Computed properties of KNbWO6 (Imma)

KNbWO6 was modelled from CsSbWO6 (Imma) by replacing Sb by Nb, then replacing Cs by K.

PBEsol: plane-wave DFT (our DFT code), gave the structure
HSE06@PBE: hybrid DFT (GPAW), at the PBEsol geometry
MACE-MPA-0+D3(BJ): machine-learned potential, relaxed for itself

Computing times, on virtual CPUs of a shared Intel Xeon (Granite Rapids) server
Method | k-points | One run
PBEsol (our DFT code) | 4×4×4 | 88 s on 1 CPU
r2SCAN (our DFT code) | 4×4×4 | 1.9 min on 1 CPU
HSE06@PBE (GPAW) | 2×2×2 | not given
MACE-MPA-0+D3(BJ) | n/a | 1.2 s on 1 CPU
One run is the wall time to compute the 18-atom cell from scratch, at fixed geometry with those k-points, plus any analysis of its bands, orbitals and charges, which differs between methods.

A machine-learned potential finds that this structure, once disturbed, distorts and gains at least 9 meV per atom. Spin-orbit coupling is left out of the properties listed below, though the crystal holds W.

{"space_group": "Imma (No. 74)", "abc_angstrom": [7.289, 7.331, 10.392], "angles": [90, 90, 90], "sites": [["O", "4e", 0, 0.25, 0.5653], ["O", "4e", 0, 0.25, 0.1927], ["O", "16j", 0.3105, 0.0666, 0.1279], ["Nb", "4b", 0, 0, 0.5], ["K", "4e", 0, 0.75, 0.158], ["W", "4c", 0.25, 0.25, 0.25]]}

Nb has 6 O at 1.95 to 1.98 Å; W has 6 O at 1.90 to 1.92 Å.

Band gap (eV): PBEsol gives 2.84, HSE06@PBE gives 4.54
Formation energy (eV/atom): PBEsol gives −2.437
Volume per atom (Å³): PBEsol gives 15.42, MACE-MPA-0+D3(BJ) gives 15.79
Bulk modulus (GPa): MACE-MPA-0+D3(BJ) gives 101
Harmonic-mean electron mass (m_e): PBEsol gives 0.766
Highest TO phonon at Γ (cm⁻¹): PBEsol gives 943, MACE-MPA-0+D3(BJ) gives 938

In PBEsol the gap is indirect; the valence edge is mainly O p; the conduction edge is mainly W d, Nb d and O p.

A sample of this composition has been made, with a cell that fits Fd-3m (Simon, 2010).

At 0 K, PBEsol finds it unstable, with imaginary vibration at the zone centre (down to 136i cm⁻¹).